Relaxed structures: InAu2Sb

In InAu2Sb, one In atom in 8 was replaced by Zn or Cd. All runs used one cell of 32 atoms, in which the atoms and the lattice relaxed.

Zn substituting for In in InAu2Sb (Pm), 1 in 8, relaxed in r2SCAN:
32
Lattice="6.8509 0 5.4247 -1.3731 7.8588 5.4103 -1.3731 -7.8588 5.4103" pbc="T T T"
Au -0.02 0 0.198
Zn -0.182 0 2.854
Au 1.799 -1.835 3.296
Au 1.799 1.835 3.296
Au -1.302 0 5.345
Au -1.361 -3.939 5.404
Au 2.749 0 5.409
Au -1.361 3.939 5.404
Au 2.736 -3.946 5.472
Au 2.736 3.946 5.472
Sb 0.647 -5.939 5.939
Sb 0.663 -1.99 5.902
Sb 4.793 -1.952 5.926
Sb 0.663 1.99 5.902
Sb 4.793 1.952 5.926
Sb 0.647 5.939 5.939
In -1.452 -3.94 8.212
In -1.512 0 8.202
In 2.646 0 8.209
In -1.452 3.94 8.212
In 2.624 -3.921 8.282
In 2.624 3.921 8.282
Au 4.653 -5.879 8.72
Au 0.528 -1.953 8.726
Au 4.716 -1.905 8.711
Au 4.716 1.905 8.711
Au 0.528 1.953 8.726
Au 4.653 5.879 8.72
Au 1.389 0 10.823
Sb 3.413 -1.961 11.315
Sb 3.413 1.961 11.315
In 1.292 0 13.63

Zn substituting for In in InAu2Sb (Pm), 1 in 8, relaxed in PBEsol:
32
Lattice="6.5268 0 5.1765 -1.4856 7.8924 5.3869 -1.4856 -7.8924 5.3869" pbc="T T T"
Zn -0.17 0 2.775
Au 1.716 -1.883 3.24
Au 1.716 1.883 3.24
Au 2.431 -3.935 5.268
Au 2.446 0 5.266
Au 6.434 0 5.275
Au 2.431 3.935 5.268
Sb 0.407 -1.969 5.822
Sb 4.432 -1.96 5.752
Sb 0.407 1.969 5.822
Sb 4.432 1.96 5.752
Sb 0.392 -5.927 5.873
Sb 0.392 5.927 5.873
In 2.425 -3.947 8.092
In 2.458 0 8.071
In 2.425 3.947 8.092
In -1.586 -3.905 8.15
In -1.59 0 8.177
In -1.586 3.905 8.15
Au 4.376 -5.949 8.534
Au 4.508 -1.922 8.503
Au 4.508 1.922 8.503
Au 4.376 5.949 8.534
Au 0.411 -1.971 8.628
Au 0.411 1.971 8.628
Au 4.944 -3.94 10.519
Au 4.974 0 10.523
Au 4.944 3.94 10.519
Au 0.942 0 10.642
Sb 2.93 -1.968 11.132
Sb 2.93 1.968 11.132
In 0.883 0 13.445

Cd substituting for In in InAu2Sb (Pm), 1 in 8, relaxed in r2SCAN:
32
Lattice="6.8571 0 5.4086 -1.3975 7.8674 5.4232 -1.3975 -7.8674 5.4232" pbc="T T T"
Au 0.001 0 0.018
Cd -0.127 0 2.838
Au 1.913 -1.97 3.316
Au 1.913 1.97 3.316
Au -1.394 -3.939 5.425
Au 2.729 -3.936 5.442
Au 2.728 0 5.422
Au -1.394 3.939 5.425
Au 2.729 3.936 5.442
Sb 0.625 -5.923 5.944
Sb 0.634 -1.965 5.901
Sb 4.788 -1.947 5.928
Sb 4.788 1.947 5.928
Sb 0.634 1.965 5.901
Sb 0.625 5.923 5.944
In -1.502 -3.934 8.235
In 2.615 -3.922 8.245
In -1.513 0 8.24
In 2.63 0 8.231
In -1.502 3.934 8.235
In 2.615 3.922 8.245
Au 4.631 -5.892 8.725
Au 0.508 -1.961 8.734
Au 4.639 -1.964 8.736
Au 0.508 1.961 8.734
Au 4.639 1.964 8.736
Au 4.631 5.892 8.725
Au 1.335 0 10.846
Au 5.455 0 10.84
Sb 3.361 -1.968 11.343
Sb 3.361 1.968 11.343
In 1.221 0 13.657

Cd substituting for In in InAu2Sb (Pm), 1 in 8, relaxed in PBEsol:
32
Lattice="6.5537 0 5.1821 -1.4966 7.8944 5.4002 -1.4966 -7.8944 5.4002" pbc="T T T"
Cd -0.127 0 2.802
Au 1.865 -1.976 3.259
Au 1.865 1.976 3.259
Au 6.467 0 5.162
Au 2.439 -3.949 5.285
Au 2.445 0 5.265
Au 2.439 3.949 5.285
Sb 0.404 -1.97 5.834
Sb 4.453 -1.958 5.77
Sb 0.404 1.97 5.834
Sb 4.453 1.958 5.77
Sb 0.393 -5.935 5.885
Sb 0.393 5.935 5.885
In 2.415 -3.944 8.088
In 2.429 0 8.073
In 2.415 3.944 8.088
In -1.607 -3.941 8.184
In -1.607 0 8.184
In -1.607 3.941 8.184
Au 4.393 -5.923 8.536
Au 4.393 5.923 8.536
Au 0.381 -1.972 8.645
Au 4.409 -1.975 8.55
Au 0.381 1.972 8.645
Au 4.409 1.975 8.55
Au 4.969 -3.954 10.558
Au 4.962 0 10.556
Au 4.969 3.954 10.558
Au 0.942 0 10.666
Sb 2.929 -1.976 11.154
Sb 2.929 1.976 11.154
In 0.904 0 13.476
